Relaxed structures: NaCu4S4

Films of NaCu4S4 with (11-20) faces were cut to different thicknesses. Each has the bulk's composition, and bare surfaces. Indices refer to the conventional cell of the ordered crystal (P-3m1). The in-plane lattice was held at the bulk's, and all atoms relaxed.

The (11-20) surface of NaCu4S4 (P-3m1), 3.8 Å film, relaxed in r2SCAN (VASP):
18
Lattice="12.0496 0 0 0 6.5719 0 0 0 14.8816" pbc="T T F"
Na 6.025 3.286 5.392
S 7.889 1.411 6.058
S 4.16 5.161 6.058
S 1.023 3.252 6.622
S 11.026 3.32 6.622
Cu 9.954 1.397 6.935
Cu 2.095 5.175 6.935
Cu 4.079 0.296 7.347
Cu 7.971 6.276 7.347
Cu 7.971 2.99 7.535
Cu 4.079 3.582 7.535
Cu 2.095 1.889 7.947
Cu 9.954 4.683 7.947
S 11.026 0.034 8.26
S 1.023 6.538 8.26
S 4.16 1.875 8.823
S 7.889 4.696 8.823
Na 6.025 0 9.49

The (11-20) surface of NaCu4S4 (P-3m1), 3.8 Å film, relaxed in PBEsol (VASP):
18
Lattice="12.0003 0 0 0 6.518 0 0 0 14.8816" pbc="T T F"
Na 6 3.259 5.431
S 7.87 1.378 6.053
S 4.13 5.14 6.053
S 1.026 3.233 6.612
S 10.974 3.285 6.612
Cu 9.919 1.373 6.937
Cu 2.082 5.145 6.937
Cu 4.02 0.302 7.363
Cu 7.98 6.216 7.363
Cu 7.98 2.957 7.519
Cu 4.02 3.561 7.519
Cu 2.082 1.886 7.944
Cu 9.919 4.632 7.944
S 10.974 0.026 8.269
S 1.026 6.492 8.269
S 4.13 1.881 8.828
S 7.87 4.637 8.828
Na 6 0 9.451

The (11-20) surface of NaCu4S4 (P-3m1), 5.6 Å film, relaxed in r2SCAN (VASP):
27
Lattice="12.0496 0 0 0 6.5719 0 0 0 16.7631" pbc="T T F"
S 7.928 1.254 6.21
S 4.122 5.318 6.21
Na 6.025 3.286 6.301
S 1.016 3.225 6.566
S 11.033 3.347 6.566
Cu 10.049 1.384 6.881
Cu 2.001 5.188 6.881
Cu 3.632 0.648 7.075
Cu 8.417 5.924 7.075
Na 6.025 0 8.382
S 10.988 0.021 8.382
Cu 8.042 1.913 8.382
Cu 1.823 2.128 8.382
S 4.171 2.312 8.382
S 7.879 4.26 8.382
Cu 10.227 4.444 8.382
Cu 4.008 4.659 8.382
S 1.062 6.551 8.382
Cu 3.632 0.648 9.688
Cu 8.417 5.924 9.688
Cu 10.049 1.384 9.882
Cu 2.001 5.188 9.882
S 1.016 3.225 10.197
S 11.033 3.347 10.197
Na 6.025 3.286 10.462
S 7.928 1.254 10.553
S 4.122 5.318 10.553

The (11-20) surface of NaCu4S4 (P-3m1), 5.6 Å film, relaxed in PBEsol (VASP):
27
Lattice="12.0003 0 0 0 6.518 0 0 0 16.7631" pbc="T T F"
S 7.908 1.248 6.21
S 4.093 5.27 6.21
Na 6 3.259 6.287
S 1.018 3.195 6.576
S 10.983 3.323 6.576
Cu 10.013 1.373 6.889
Cu 1.987 5.145 6.889
Cu 3.589 0.634 7.097
Cu 8.411 5.884 7.097
Na 6 0 8.382
S 10.935 0.016 8.382
Cu 8.019 1.891 8.382
Cu 1.823 2.111 8.382
S 4.143 2.305 8.382
S 7.858 4.213 8.382
Cu 10.178 4.407 8.382
Cu 3.981 4.627 8.382
S 1.066 6.502 8.382
Cu 3.589 0.634 9.667
Cu 8.411 5.884 9.667
Cu 10.013 1.373 9.874
Cu 1.987 5.145 9.874
S 1.018 3.195 10.187
S 10.983 3.323 10.187
Na 6 3.259 10.476
S 7.908 1.248 10.553
S 4.093 5.27 10.553

The (11-20) surface of NaCu4S4 (P-3m1), 7.5 Å film, relaxed in r2SCAN (VASP):
36
Lattice="12.0496 0 0 0 6.5719 0 0 0 18.6447" pbc="T T F"
S 7.974 1.21 6.202
S 4.076 5.362 6.202
Na 6.025 3.286 6.282
S 1.029 3.233 6.506
S 11.02 3.339 6.506
Cu 10.092 1.367 6.884
Cu 1.957 5.205 6.884
Cu 3.458 0.643 7.105
Cu 8.592 5.929 7.105
Na 6.025 0 8.155
Cu 8.071 2.077 8.287
Cu 3.979 4.495 8.287
S 10.987 0.011 8.407
Cu 1.82 2.174 8.363
S 4.19 2.235 8.379
S 7.859 4.336 8.379
Cu 10.229 4.398 8.363
S 1.063 6.561 8.407
S 1.063 3.275 10.238
S 10.987 3.297 10.238
S 7.859 1.051 10.265
Cu 10.229 1.112 10.282
Cu 1.82 5.46 10.282
S 4.19 5.521 10.265
Cu 3.979 1.209 10.358
Cu 8.071 5.363 10.358
Na 6.025 3.286 10.489
Cu 8.592 2.643 11.54
Cu 3.458 3.929 11.54
Cu 1.957 1.919 11.76
Cu 10.092 4.653 11.76
S 11.02 0.053 12.139
S 1.029 6.519 12.139
Na 6.025 0 12.362
S 4.076 2.076 12.442
S 7.974 4.496 12.442

The (11-20) surface of NaCu4S4 (P-3m1), 7.5 Å film, relaxed in PBEsol (VASP):
36
Lattice="12.0003 0 0 0 6.518 0 0 0 18.6447" pbc="T T F"
S 7.962 1.2 6.189
S 4.038 5.318 6.189
Na 6 3.259 6.306
S 1.029 3.198 6.527
S 10.972 3.32 6.527
Cu 10.063 1.359 6.887
Cu 1.938 5.159 6.887
Cu 3.438 0.614 7.165
Cu 8.563 5.904 7.165
Na 6 0 8.17
Cu 8.062 2.019 8.288
Cu 3.938 4.499 8.288
S 10.932 0.005 8.408
Cu 1.822 2.164 8.383
S 4.16 2.242 8.386
S 7.84 4.276 8.386
Cu 10.179 4.354 8.383
S 1.068 6.513 8.408
S 1.068 3.254 10.237
S 10.932 3.264 10.237
S 7.84 1.017 10.259
Cu 10.179 1.095 10.261
Cu 1.822 5.423 10.261
S 4.16 5.501 10.259
Cu 3.938 1.24 10.357
Cu 8.062 5.278 10.357
Na 6 3.259 10.475
Cu 8.563 2.645 11.48
Cu 3.438 3.873 11.48
Cu 1.938 1.9 11.758
Cu 10.063 4.618 11.758
S 10.972 0.061 12.117
S 1.029 6.457 12.117
Na 6 0 12.338
S 4.038 2.059 12.455
S 7.962 4.459 12.455
